Relaxed structures: Zr2BAs

In Zr2BAs, every Zr atom was replaced by Ti, Sn or Hf. Each began in the structure of Zr2BAs, and the atoms and the lattice relaxed within its symmetry.

Zr2BAs (Cmcm), relaxed in r2SCAN+SOC:
{"group": "Cmcm", "cell": {"a": 3.71, "b": 20.785, "c": 3.512}, "sites": [["As", "4c", 0, 0.1937, 0.75], ["B", "4c", 0, 0.4717, 0.75], ["Zr", "4c", 0, 0.0596, 0.75], ["Zr", "4c", 0, 0.3403, 0.75]]}

Ti2BAs (Cmcm), relaxed in PBEsol:
{"group": "Cmcm", "cell": {"a": 3.418, "b": 19.338, "c": 3.222}, "sites": [["As", "4c", 0, 0.196, 0.75], ["B", "4c", 0, 0.4731, 0.75], ["Ti", "4c", 0, 0.0593, 0.75], ["Ti", "4c", 0, 0.3468, 0.75]]}

Ti2BAs (Cmcm), relaxed in r2SCAN+SOC:
{"group": "Cmcm", "cell": {"a": 3.434, "b": 20.75, "c": 3.217}, "sites": [["As", "4c", 0, 0.1846, 0.75], ["B", "4c", 0, 0.475, 0.75], ["Ti", "4c", 0, 0.0558, 0.75], ["Ti", "4c", 0, 0.3559, 0.75]]}

Ti2BAs (Cmcm), relaxed in HSE06:
{"group": "Cmcm", "cell": {"a": 3.417, "b": 20.089, "c": 3.209}, "sites": [["As", "4c", 0, 0.19, 0.75], ["B", "4c", 0, 0.4738, 0.75], ["Ti", "4c", 0, 0.0573, 0.75], ["Ti", "4c", 0, 0.3518, 0.75]]}

Sn2BAs (Cmcm), unstable to distortion according to a learned potential, relaxed in PBEsol:
{"group": "Cmcm", "cell": {"a": 3.554, "b": 27.472, "c": 3.241}, "sites": [["As", "4c", 0, 0.2279, 0.25], ["B", "4c", 0, 0.4935, 0.75], ["Sn", "4c", 0, 0.0666, 0.25], ["Sn", "4c", 0, 0.3496, 0.25]]}

Sn2BAs (Cmcm), unstable to distortion according to a learned potential, relaxed in r2SCAN+SOC:
{"group": "Cmcm", "cell": {"a": 3.567, "b": 28.575, "c": 3.24}, "sites": [["As", "4c", 0, 0.2306, 0.75], ["B", "4c", 0, 0.4927, 0.25], ["Sn", "4c", 0, 0.0651, 0.75], ["Sn", "4c", 0, 0.3537, 0.75]]}

Sn2BAs (Cmcm), unstable to distortion according to a learned potential, relaxed in HSE06:
{"group": "Cmcm", "cell": {"a": 3.509, "b": 28.982, "c": 3.208}, "sites": [["As", "4c", 0, 0.2298, 0.75], ["B", "4c", 0, 0.4935, 0.25], ["Sn", "4c", 0, 0.0656, 0.75], ["Sn", "4c", 0, 0.3515, 0.75]]}

Hf2BAs (Cmcm), relaxed in PBEsol:
{"group": "Cmcm", "cell": {"a": 3.62, "b": 20.351, "c": 3.419}, "sites": [["As", "4c", 0, 0.1968, 0.75], ["B", "4c", 0, 0.4718, 0.75], ["Hf", "4c", 0, 0.0602, 0.75], ["Hf", "4c", 0, 0.3431, 0.75]]}

Hf2BAs (Cmcm), relaxed in r2SCAN+SOC:
{"group": "Cmcm", "cell": {"a": 3.636, "b": 20.785, "c": 3.445}, "sites": [["As", "4c", 0, 0.1933, 0.75], ["B", "4c", 0, 0.4717, 0.75], ["Hf", "4c", 0, 0.0591, 0.75], ["Hf", "4c", 0, 0.3449, 0.75]]}

Hf2BAs (Cmcm), relaxed in HSE06:
{"group": "Cmcm", "cell": {"a": 3.642, "b": 20.656, "c": 3.45}, "sites": [["As", "4c", 0, 0.1946, 0.75], ["B", "4c", 0, 0.4717, 0.75], ["Hf", "4c", 0, 0.0595, 0.75], ["Hf", "4c", 0, 0.3433, 0.75]]}

Ti2BAs (Cmcm), held on the lattice of Zr2BAs, relaxed in r2SCAN:
{"group": "Cmcm", "cell": {"a": 3.71, "b": 20.786, "c": 3.512}, "sites": [["As", "4c", 0, 0.177, 0.75], ["B", "4c", 0, 0.4728, 0.75], ["Ti", "4c", 0, 0.0522, 0.75], ["Ti", "4c", 0, 0.3555, 0.75]]}

Ti2BAs (Cmcm), held on the lattice of Zr2BAs, relaxed in PBEsol:
{"group": "Cmcm", "cell": {"a": 3.678, "b": 20.46, "c": 3.467}, "sites": [["As", "4c", 0, 0.1815, 0.75], ["B", "4c", 0, 0.4735, 0.75], ["Ti", "4c", 0, 0.0537, 0.75], ["Ti", "4c", 0, 0.3528, 0.75]]}

Ti2BAs (Cmcm), held on the lattice of Zr2BAs, relaxed in r2SCAN+SOC:
{"group": "Cmcm", "cell": {"a": 3.71, "b": 20.785, "c": 3.512}, "sites": [["As", "4c", 0, 0.177, 0.25], ["B", "4c", 0, 0.4728, 0.25], ["Ti", "4c", 0, 0.0522, 0.25], ["Ti", "4c", 0, 0.3555, 0.25]]}

Ti2BAs (Cmcm), held on the lattice of Zr2BAs, relaxed in HSE06:
{"group": "Cmcm", "cell": {"a": 3.692, "b": 20.687, "c": 3.49}, "sites": [["As", "4c", 0, 0.178, 0.75], ["B", "4c", 0, 0.4726, 0.75], ["Ti", "4c", 0, 0.0528, 0.75], ["Ti", "4c", 0, 0.3558, 0.75]]}
